Relaxed structures: Na2HgSnSSe3

In Na2HgSnSSe3, every Hg atom was replaced by Mg, Zn or Cd. Each began in the structure of Na2HgSnSSe3, and the atoms and the lattice relaxed within its symmetry.

Na2HgSnSSe3 (Cm), relaxed in r2SCAN (GPAW):
{"group": "Cm", "cell": {"a": 7.914, "b": 8.322, "c": 7.047, "beta": 109.27}, "sites": [["Hg", "2a", 0.0229, 0.5, 0.4823], ["Na", "4b", 0.4272, 0.259, 0.0371], ["S", "2a", 0.1852, 0, 0.242], ["Se", "2a", 0.2109, 0.5, 0.2172], ["Se", "4b", 0.0845, 0.2395, 0.7122], ["Sn", "2a", 0.0263, 0, 0.4818]]}

Na2HgSnSSe3 (Cm), relaxed in LDA (SIESTA):
{"group": "Cm", "cell": {"a": 7.791, "b": 8.204, "c": 6.779, "beta": 108.08}, "sites": [["Hg", "2a", 0.0149, 0.5, 0.4677], ["Na", "4b", 0.4242, 0.253, 0.0462], ["S", "2a", 0.1868, 0, 0.2261], ["Se", "2a", 0.2139, 0.5, 0.2044], ["Se", "4b", 0.0879, 0.2477, 0.7217], ["Sn", "2a", 0.029, 0, 0.4878]]}

Na2MgSnSSe3 (Cm), relaxed in MS0 (VASP):
{"group": "Cm", "cell": {"a": 8.197, "b": 8.313, "c": 7.883, "beta": 120.94}, "sites": [["Mg", "2a", 0.0151, 0.5, 0.518], ["Na", "4b", 0.0002, 0.2372, 0.0022], ["S", "2a", 0.3654, 0.5, 0.7232], ["Se", "2a", 0.3618, 0, 0.7384], ["Se", "4b", 0.3938, 0.2521, 0.2913], ["Sn", "2a", 0.0007, 0, 0.5116]]}

Na2MgSnSSe3 (Cm), relaxed in HSE06 (VASP):
{"group": "Cm", "cell": {"a": 8.181, "b": 8.299, "c": 7.914, "beta": 120.62}, "sites": [["Mg", "2a", 0.0136, 0.5, 0.5171], ["Na", "4b", 0.0017, 0.2375, 0.0024], ["S", "2a", 0.3642, 0.5, 0.7207], ["Se", "2a", 0.3587, 0, 0.7358], ["Se", "4b", 0.3955, 0.2535, 0.2937], ["Sn", "2a", 0.0003, 0, 0.5122]]}

Na2MgSnSSe3 (Cm), relaxed in LDA (SIESTA):
{"group": "Cm", "cell": {"a": 8.093, "b": 8.212, "c": 7.777, "beta": 120.33}, "sites": [["Mg", "2a", 0.0118, 0.5, 0.5178], ["Na", "4b", 0.0051, 0.2366, 0.0023], ["S", "2a", 0.363, 0.5, 0.728], ["Se", "2a", 0.3618, 0, 0.745], ["Se", "4b", 0.3929, 0.2509, 0.2856], ["Sn", "2a", 0.4986, 0.5, 0.5116]]}

Na2ZnSnSSe3 (Cm), relaxed in MS0 (VASP):
{"group": "Cm", "cell": {"a": 7.632, "b": 8.035, "c": 6.88, "beta": 106.62}, "sites": [["Na", "4b", 0.4203, 0.2565, 0.0402], ["S", "2a", 0.21, 0, 0.2468], ["Se", "2a", 0.2101, 0.5, 0.2311], ["Se", "4b", 0.083, 0.2618, 0.7024], ["Sn", "2a", 0.03, 0, 0.4902], ["Zn", "2a", 0.0123, 0.5, 0.4686]]}

Na2ZnSnSSe3 (Cm), relaxed in LDA (SIESTA):
{"group": "Cm", "cell": {"a": 7.53, "b": 7.917, "c": 6.73, "beta": 106.13}, "sites": [["Na", "4b", 0.4184, 0.2543, 0.043], ["S", "2a", 0.2104, 0, 0.2367], ["Se", "2a", 0.2097, 0.5, 0.2215], ["Se", "4b", 0.0853, 0.2656, 0.7107], ["Sn", "2a", 0.0313, 0, 0.4928], ["Zn", "2a", 0.0098, 0.5, 0.4634]]}

Na2CdSnSSe3 (Cm), relaxed in r2SCAN (GPAW):
{"group": "Cm", "cell": {"a": 8.281, "b": 8.399, "c": 7.885, "beta": 120.58}, "sites": [["Cd", "2a", 0.0085, 0.5, 0.5164], ["Na", "4b", 0.0062, 0.2368, 0.0019], ["S", "2a", 0.369, 0.5, 0.7257], ["Se", "2a", 0.3528, 0, 0.7429], ["Se", "4b", 0.3947, 0.2591, 0.2884], ["Sn", "2a", 0.4991, 0.5, 0.5126]]}

Na2CdSnSSe3 (Cm), relaxed in SCAN0 (VASP):
{"group": "Cm", "cell": {"a": 8.252, "b": 8.339, "c": 7.895, "beta": 121.4}, "sites": [["Cd", "2a", 0.0114, 0.5, 0.5139], ["Na", "4b", 0.0001, 0.2384, 0.004], ["S", "2a", 0.3761, 0.5, 0.727], ["Se", "2a", 0.3578, 0, 0.7401], ["Se", "4b", 0.3918, 0.2603, 0.2877], ["Sn", "2a", 0.0019, 0, 0.5138]]}

Na2CdSnSSe3 (Cm), relaxed in HSE06 (VASP):
{"group": "Cm", "cell": {"a": 8.31, "b": 8.432, "c": 7.917, "beta": 120.94}, "sites": [["Cd", "2a", 0.0097, 0.5, 0.5157], ["Na", "4b", 0.0037, 0.2372, 0.002], ["S", "2a", 0.3717, 0.5, 0.7252], ["Se", "2a", 0.3538, 0, 0.7412], ["Se", "4b", 0.3943, 0.2602, 0.2894], ["Sn", "2a", 0.0001, 0, 0.5131]]}
